Orthorhombic RuAu5 from first principles

RuAu5 was derived from NiAu5 (Cmmm) by replacing Ni by Pd, then replacing Pd by Ru.

Method
r2SCAN: meta-GGA DFT (our DFT code), gave the structure
PBEsol: plane-wave DFT (our DFT code), relaxed for itself
PET-OMat-S: machine-learned potential, relaxed for itself

Computing times, on virtual CPUs of a shared AMD EPYC server
Method | k-points | One run
r2SCAN (our DFT code) | 9×9×9 | 2.2 min on 1 CPU
r2SCAN (VASP) | 9×9×9 | not given
PBEsol (our DFT code) | 9×9×9 | 80 s on 1 CPU
r2SCAN+rVV10 (our DFT code) | 9×9×9 | 85 s on 1 CPU
HSE06 (our DFT code) | 7×7×7 | 69 s on 8 CPUs
PET-OMat-S | n/a | under 1 s on 1 CPU
PBEsol+DMFT (w2dynamics) | 8×8×8 | not given
One run is the wall time to compute the 6-atom cell from scratch, at fixed geometry with those k-points, plus any analysis of its bands, orbitals and charges, which differs between methods. DMFT's k-points and times are for primitive cells, which can have fewer atoms, and one run covers its bands and all the iterations of its loop.

r2SCAN tends to overstate a metal's moments. The density of states is a broadened average over interpolated bands, and can be 20% or more from the value at the Fermi level itself. Bulk RuAu5 was computed with parallel spins. At its relaxed geometry under PBEsol, one antiparallel start ends within 15 meV per magnetic atom, so the true order is left open. That test may not hold for r2SCAN, which finds much larger moments.

Structure
The crystal is orthorhombic (Cmmm). Its primitive cell in POSCAR format:
RuAu5
1.0
2.1118 -5.9256 0
2.1118 5.9256 0
0 0 4.1111
Ru Au
1 5
Direct
0 0 0
0.5 0.5 0.5
0.6646 0.3354 0
0.3354 0.6646 0
0.8364 0.1636 0.5
0.1636 0.8364 0.5

Properties
Property | Method and value
Formation energy (eV/atom) | r2SCAN gives 0.239, PBEsol gives 0.266, PET-OMat-S gives 0.240
Spin moment per atom (μB) | r2SCAN gives 0.34, PBEsol gives 0.02
Volume per atom (Å³) | r2SCAN gives 17.15, PBEsol gives 16.41, PET-OMat-S gives 17.32
Bulk modulus (GPa) | PBEsol gives 178, PET-OMat-S gives 145
Density of states at E_F (states/eV per atom) | r2SCAN gives 0.59, PBEsol gives 0.92

It has no band gap in r2SCAN, and the states at the Fermi level are mainly Ru d and Au d. Dynamical mean-field theory (PBEsol+DMFT in w2dynamics; U = 4.7 eV and J = 0.62 eV on Ru d) describes the paramagnet at 600 K. Such results depend on U and J. The paramagnet is a metal whose quasiparticles are damped, so its mass enhancement is rough. It has a mass enhancement of 1.8 and unscreened d moments of up to 1.0 μB.

Stability
At 0 K, r2SCAN finds no imaginary vibration at the zone centre. In r2SCAN it is unstable against its elements.